Tetragonal Mn3Fe3PtNi from first principles

The starting structure is that of Fe3Ni (Pm-3m), with 1/2 of the Ni replaced by Pt and 1/2 of the Fe replaced by Mn in one ordered arrangement.

How was it computed?
The geometry is from r2SCAN (VASP, 500 eV cutoff) under symmetry constraints. Values from PBEsol (VASP) and the machine-learned potential PET-OMat-S follow a separate relaxation.

Computing times, on virtual CPUs of a shared Intel Xeon server
Method | k-points | One run
r2SCAN (VASP) | 11×11×6 | not given
r2SCAN (GPAW) | 11×11×6 | 13 min on 8 CPUs
PBEsol (VASP) | 11×11×6 | not given
PET-OMat-S | n/a | under 1 s on 1 CPU
PBEsol+DMFT (w2dynamics) | 12×12×6 | not given
One run is the wall time to compute the 8-atom cell from scratch, at fixed geometry with those k-points, plus any analysis of its bands, orbitals and charges, which differs between methods. DMFT's k-points and times are for primitive cells, which can have fewer atoms, and one run covers its bands and all the iterations of its loop.

r2SCAN tends to overstate a metal's moments. The formation energy's elemental references include antiferromagnetic fcc Mn. The spins were started parallel, and another order may lie lower.

Where are the atoms?
Tetragonal, P4mm (No. 99), with a = 3.789 Å, c = 7.448 Å
Mn 1b (1/2, 1/2, 0.011), 2c (0, 1/2, 0.754)
Fe 2c (0, 1/2, 0.246), 1b (1/2, 1/2, 0.487)
Ni 1a (0, 0, 0.003)
Pt 1a (0, 0, 0.497)

What is known of its stability?
At 0 K, PET-OMat-S finds no imaginary vibration in a supercell of 32 atoms.

What does the calculation predict?
Property | Method and value
Formation energy (eV/atom) | r2SCAN gives −0.095, PBEsol gives −0.027, PET-OMat-S gives −0.042
Spin moment per atom (μB) | r2SCAN gives 2.64, PBEsol gives 0.71
Volume per atom (Å³) | r2SCAN gives 13.36, PBEsol gives 11.11, PET-OMat-S gives 11.88
Bulk modulus (GPa) | PET-OMat-S gives 65

It has no band gap in r2SCAN, and the states at the Fermi level are mainly Fe d and Mn d. Dynamical mean-field theory (PBEsol+DMFT in w2dynamics; U = 6.6 eV and J = 0.82 eV on Fe d; U = 6 eV and J = 0.76 eV on Mn d; U = 8.5 eV and J = 0.93 eV on Ni d) describes the paramagnet at 600 K. Such results depend on U and J. The paramagnet is a bad metal, in which d electrons of Mn scatter too strongly to form quasiparticles, so it has no mass enhancement. It has unscreened d moments of up to 3.6 μB.